Relaxed structures: Fe2CoCu

Films of Fe2CoCu with (110) faces were cut to different thicknesses. Each has the bulk's composition, and bare surfaces. Indices refer to the conventional cell of the ordered crystal (Pmmm). On the tetragonal axes of the simpler crystal in which Co and Cu aren't told apart, (110) is of the type {101}. The in-plane lattice was held at the bulk's, and all atoms relaxed.

Fe2CoCu (Pmmm), spin-polarized, relaxed in LDA (Quantum ESPRESSO):
{"group": "Pmmm", "cell": {"a": 2.441, "b": 3.526, "c": 4.867}, "sites": [["Co", "1f", 0.5, 0.5, 0], ["Cu", "1h", 0.5, 0.5, 0.5], ["Fe", "2q", 0, 0, 0.2414]]}

The (110) surface of Fe2CoCu (Pmmm), 4.0 Å film, spin-polarized, relaxed in LDA (Quantum ESPRESSO):
8
Lattice="4.8668 0 0 0 4.2887 0 0 0 15.0041" pbc="T T F"
Cu 2.433 0.879 6.289
Co 0 0.868 6.448
Fe 1.201 3.048 6.662
Fe 3.666 3.048 6.662
Fe 1.201 1.356 8.342
Fe 3.666 1.356 8.342
Co 0 3.537 8.556
Cu 2.433 3.526 8.715

The (110) surface of Fe2CoCu (Pmmm), 6.0 Å film, spin-polarized, relaxed in LDA (Quantum ESPRESSO):
12
Lattice="4.8668 0 0 0 4.2887 0 0 0 17.0083" pbc="T T F"
Cu 2.433 0.77 6.436
Co 0 0.78 6.529
Fe 1.17 2.91 6.527
Fe 3.697 2.91 6.527
Fe 1.195 1.507 8.504
Fe 3.672 1.507 8.504
Co 0 3.651 8.504
Cu 2.433 3.651 8.504
Fe 1.17 0.104 10.482
Fe 3.697 0.104 10.482
Co 0 2.234 10.479
Cu 2.433 2.244 10.572

The (110) surface of Fe2CoCu (Pmmm), 8.0 Å film, spin-polarized, relaxed in LDA (Quantum ESPRESSO):
16
Lattice="4.8668 0 0 0 4.2887 0 0 0 19.0124" pbc="T T F"
Cu 2.433 0.805 6.431
Co 0 0.811 6.505
Fe 1.17 2.952 6.544
Fe 3.696 2.952 6.544
Fe 1.187 1.479 8.477
Fe 3.679 1.479 8.477
Co 0 3.647 8.515
Cu 2.433 3.65 8.519
Fe 1.187 0.144 10.535
Fe 3.679 0.144 10.535
Co 0 2.265 10.497
Cu 2.433 2.262 10.493
Co 0 0.812 12.508
Fe 1.17 2.959 12.468
Fe 3.696 2.959 12.468
Cu 2.433 0.818 12.582
